Relaxed structures: CdZnSeTe

In CdZnSeTe, every Zn atom was replaced by Be, Sn, Hg or Pb. Each began in the structure of CdZnSeTe, and the atoms and the lattice relaxed within its symmetry.

CdPbSeTe (P3m1), relaxed in PBEsol (GPAW):
{"group": "P3m1", "cell": {"a": 4.623, "c": 7.868}, "sites": [["Cd", "1a", 0, 0, 0.4872], ["Pb", "1b", "1/3", "2/3", 0.011], ["Se", "1a", 0, 0, 0.1504], ["Te", "1b", "1/3", "2/3", 0.5994]]}
